Relaxed structures: YSc2Al3N6

In YSc2Al3N6, every Y atom was replaced by Ga or La. Each began in the structure of YSc2Al3N6, and the atoms and the lattice relaxed within its symmetry.

YSc2Al3N6 (P3m1), relaxed in r2SCAN (VASP):
{"group": "P3m1", "cell": {"a": 3.08, "c": 15.126}, "sites": [["Al", "1a", 0, 0, 0.0035], ["Al", "1b", "1/3", "2/3", 0.1561], ["Al", "1c", "2/3", "1/3", 0.8509], ["N", "1a", 0, 0, 0.2302], ["N", "1a", 0, 0, 0.7778], ["N", "1b", "1/3", "2/3", 0.4053], ["N", "1b", "1/3", "2/3", 0.9277], ["N", "1c", "2/3", "1/3", 0.0798], ["N", "1c", "2/3", "1/3", 0.5798], ["Sc", "1a", 0, 0, 0.4924], ["Sc", "1c", "2/3", "1/3", 0.3177], ["Y", "1b", "1/3", "2/3", 0.6787]]}

YSc2Al3N6 (P3m1), relaxed in PBEsol (VASP):
{"group": "P3m1", "cell": {"a": 3.071, "c": 15.06}, "sites": [["Al", "1a", 0, 0, 0.0035], ["Al", "1b", "1/3", "2/3", 0.1571], ["Al", "1c", "2/3", "1/3", 0.8499], ["N", "1a", 0, 0, 0.2316], ["N", "1a", 0, 0, 0.7766], ["N", "1b", "1/3", "2/3", 0.4057], ["N", "1b", "1/3", "2/3", 0.9273], ["N", "1c", "2/3", "1/3", 0.0803], ["N", "1c", "2/3", "1/3", 0.5793], ["Sc", "1a", 0, 0, 0.4924], ["Sc", "1c", "2/3", "1/3", 0.3185], ["Y", "1b", "1/3", "2/3", 0.6779]]}

YSc2Al3N6 (P3m1), relaxed in LDA (GPAW):
{"group": "P3m1", "cell": {"a": 3.043, "c": 14.926}, "sites": [["Al", "1a", 0, 0, 0.0036], ["Al", "1b", "1/3", "2/3", 0.1576], ["Al", "1c", "2/3", "1/3", 0.8497], ["N", "1a", 0, 0, 0.2322], ["N", "1a", 0, 0, 0.7763], ["N", "1b", "1/3", "2/3", 0.4056], ["N", "1b", "1/3", "2/3", 0.9274], ["N", "1c", "2/3", "1/3", 0.0806], ["N", "1c", "2/3", "1/3", 0.5787], ["Sc", "1a", 0, 0, 0.492], ["Sc", "1c", "2/3", "1/3", 0.3186], ["Y", "1b", "1/3", "2/3", 0.6776]]}

GaSc2Al3N6 (P3m1), relaxed in r2SCAN (VASP):
{"group": "P3m1", "cell": {"a": 2.997, "c": 14.668}, "sites": [["Al", "1a", 0, 0, 0.9972], ["Al", "1b", "1/3", "2/3", 0.1552], ["Al", "1c", "2/3", "1/3", 0.8396], ["Ga", "1b", "1/3", "2/3", 0.6775], ["N", "1a", 0, 0, 0.232], ["N", "1a", 0, 0, 0.7625], ["N", "1b", "1/3", "2/3", 0.4149], ["N", "1b", "1/3", "2/3", 0.9187], ["N", "1c", "2/3", "1/3", 0.0763], ["N", "1c", "2/3", "1/3", 0.5965], ["Sc", "1a", 0, 0, 0.5061], ["Sc", "1c", "2/3", "1/3", 0.3234]]}

GaSc2Al3N6 (P3m1), relaxed in PBEsol (VASP):
{"group": "P3m1", "cell": {"a": 2.993, "c": 14.63}, "sites": [["Al", "1a", 0, 0, 0.9975], ["Al", "1b", "1/3", "2/3", 0.1563], ["Al", "1c", "2/3", "1/3", 0.8391], ["Ga", "1b", "1/3", "2/3", 0.6763], ["N", "1a", 0, 0, 0.2335], ["N", "1a", 0, 0, 0.7617], ["N", "1b", "1/3", "2/3", 0.415], ["N", "1b", "1/3", "2/3", 0.9187], ["N", "1c", "2/3", "1/3", 0.077], ["N", "1c", "2/3", "1/3", 0.5953], ["Sc", "1a", 0, 0, 0.5056], ["Sc", "1c", "2/3", "1/3", 0.3241]]}

GaSc2Al3N6 (P3m1), relaxed in LDA (GPAW):
{"group": "P3m1", "cell": {"a": 2.97, "c": 14.514}, "sites": [["Al", "1a", 0, 0, 0.9979], ["Al", "1b", "1/3", "2/3", 0.1569], ["Al", "1c", "2/3", "1/3", 0.8393], ["Ga", "1b", "1/3", "2/3", 0.6759], ["N", "1a", 0, 0, 0.2341], ["N", "1a", 0, 0, 0.7619], ["N", "1b", "1/3", "2/3", 0.4147], ["N", "1b", "1/3", "2/3", 0.9189], ["N", "1c", "2/3", "1/3", 0.0774], ["N", "1c", "2/3", "1/3", 0.5938], ["Sc", "1a", 0, 0, 0.505], ["Sc", "1c", "2/3", "1/3", 0.3242]]}

LaSc2Al3N6 (P3m1), relaxed in PBEsol (VASP):
{"group": "P3m1", "cell": {"a": 3.083, "c": 15.469}, "sites": [["Al", "1a", 0, 0, 0.0076], ["Al", "1b", "1/3", "2/3", 0.1575], ["Al", "1c", "2/3", "1/3", 0.8575], ["La", "1b", "1/3", "2/3", 0.6777], ["N", "1a", 0, 0, 0.2289], ["N", "1a", 0, 0, 0.7906], ["N", "1b", "1/3", "2/3", 0.3975], ["N", "1b", "1/3", "2/3", 0.9356], ["N", "1c", "2/3", "1/3", 0.0828], ["N", "1c", "2/3", "1/3", 0.5654], ["Sc", "1a", 0, 0, 0.4841], ["Sc", "1c", "2/3", "1/3", 0.3148]]}

LaSc2Al3N6 (P3m1), relaxed in LDA (GPAW):
{"group": "P3m1", "cell": {"a": 3.052, "c": 15.369}, "sites": [["Al", "1a", 0, 0, 0.008], ["Al", "1b", "1/3", "2/3", 0.158], ["Al", "1c", "2/3", "1/3", 0.8577], ["La", "1b", "1/3", "2/3", 0.6771], ["N", "1a", 0, 0, 0.2292], ["N", "1a", 0, 0, 0.7918], ["N", "1b", "1/3", "2/3", 0.3967], ["N", "1b", "1/3", "2/3", 0.9365], ["N", "1c", "2/3", "1/3", 0.0833], ["N", "1c", "2/3", "1/3", 0.5636], ["Sc", "1a", 0, 0, 0.4834], ["Sc", "1c", "2/3", "1/3", 0.3148]]}

LaSc2Al3N6 (P3m1), held on the lattice of YSc2Al3N6, relaxed in r2SCAN (VASP):
{"group": "P3m1", "cell": {"a": 3.08, "c": 15.126}, "sites": [["Al", "1a", 0, 0, 0.0079], ["Al", "1b", "1/3", "2/3", 0.1564], ["Al", "1c", "2/3", "1/3", 0.8593], ["La", "1b", "1/3", "2/3", 0.6787], ["N", "1a", 0, 0, 0.2275], ["N", "1a", 0, 0, 0.7918], ["N", "1b", "1/3", "2/3", 0.3973], ["N", "1b", "1/3", "2/3", 0.9357], ["N", "1c", "2/3", "1/3", 0.0822], ["N", "1c", "2/3", "1/3", 0.5663], ["Sc", "1a", 0, 0, 0.4835], ["Sc", "1c", "2/3", "1/3", 0.3135]]}

LaSc2Al3N6 (P3m1), held on the lattice of YSc2Al3N6, relaxed in PBEsol (VASP):
{"group": "P3m1", "cell": {"a": 3.072, "c": 15.06}, "sites": [["Al", "1a", 0, 0, 0.0079], ["Al", "1b", "1/3", "2/3", 0.1575], ["Al", "1c", "2/3", "1/3", 0.8582], ["La", "1b", "1/3", "2/3", 0.6779], ["N", "1a", 0, 0, 0.2284], ["N", "1a", 0, 0, 0.7915], ["N", "1b", "1/3", "2/3", 0.3971], ["N", "1b", "1/3", "2/3", 0.9359], ["N", "1c", "2/3", "1/3", 0.0827], ["N", "1c", "2/3", "1/3", 0.5652], ["Sc", "1a", 0, 0, 0.4835], ["Sc", "1c", "2/3", "1/3", 0.3143]]}

LaSc2Al3N6 (P3m1), held on the lattice of YSc2Al3N6, relaxed in LDA (GPAW):
{"group": "P3m1", "cell": {"a": 3.043, "c": 14.925}, "sites": [["Al", "1a", 0, 0, 0.0083], ["Al", "1b", "1/3", "2/3", 0.158], ["Al", "1c", "2/3", "1/3", 0.8585], ["La", "1b", "1/3", "2/3", 0.6773], ["N", "1a", 0, 0, 0.2288], ["N", "1a", 0, 0, 0.7925], ["N", "1b", "1/3", "2/3", 0.3964], ["N", "1b", "1/3", "2/3", 0.9367], ["N", "1c", "2/3", "1/3", 0.0832], ["N", "1c", "2/3", "1/3", 0.5634], ["Sc", "1a", 0, 0, 0.4827], ["Sc", "1c", "2/3", "1/3", 0.3143]]}
